HfNiCuSi2 (I-4m2)

This crystal was derived from ZrNiCuSi2 (I-4m2) by replacing Zr by Hf.

Our DFT code relaxed the cell in r2SCAN, with our DFT code's soft PAW datasets, plane waves to 500 eV, Gaussian smearing of 0.1 eV. A copy was also relaxed with the hybrid HSE06 (our DFT code), PBEsol (our DFT code) and the machine-learned potential SevenNet-0.

Computing times, on virtual CPUs of a shared AMD EPYC server
Method | k-points | One run
r2SCAN (our DFT code) | 11×11×11 | 56 s on 1 CPU
PBEsol (our DFT code) | 11×11×11 | 49 s on 1 CPU
LAK (VASP) | 11×11×11 | not given
HISS (our DFT code) | 9×9×9 | 47 s on 6 CPUs
HSE06 (our DFT code) | 9×9×9 | 49 s on 6 CPUs
SevenNet-0 | n/a | under 1 s on 1 CPU
One run is the wall time to compute the 5-atom cell from scratch, at fixed geometry with those k-points, plus any analysis of its bands, orbitals and charges, which differs between methods.

The properties listed below are for a state with no moment on Ni. HSE06 tends to make a metal's bands too wide and its moments too large, so a GGA is often nearer to measurement. The density of states is a broadened average over interpolated bands, and can be 20% or more from the value at the Fermi level itself.

The crystal is tetragonal (I-4m2). Its primitive cell in POSCAR format:
HfNiCuSi2
1.0
-3.7084 0 0
0 0 -3.7084
1.8542 -4.9579 1.8542
Si Ni Cu Hf
2 1 1 1
Direct
0.6154 0.6154 0.2308
0.3846 0.3846 0.7692
0.25 0.75 0.5
0.75 0.25 0.5
0 0 0

Property | r2SCAN | HSE06 | PBEsol | SevenNet-0
Formation energy (eV/atom) | −0.614 | −0.635 | −0.665 | −0.619
Volume per atom (Å³) | 13.64 | 13.72 | 13.51 | 13.95
Bulk modulus (GPa) | n/a | 172 | 178 | 156
Density of states at E_F (states/eV per atom) | 0.25 | 0.18 | 0.26 | n/a
Shear modulus (GPa) | n/a | 91 | 86 | 37
Debye temperature from elasticity (K) | n/a | 449 | 436 | 292
Highest phonon at Γ (cm⁻¹) | 528 | 522 | 531 | 534

It has no band gap in r2SCAN, and the states at the Fermi level are mainly Hf d, Ni d and Si p. It has none in HISS or HSE06 either.

At 0 K, r2SCAN finds no imaginary vibration at the zone centre.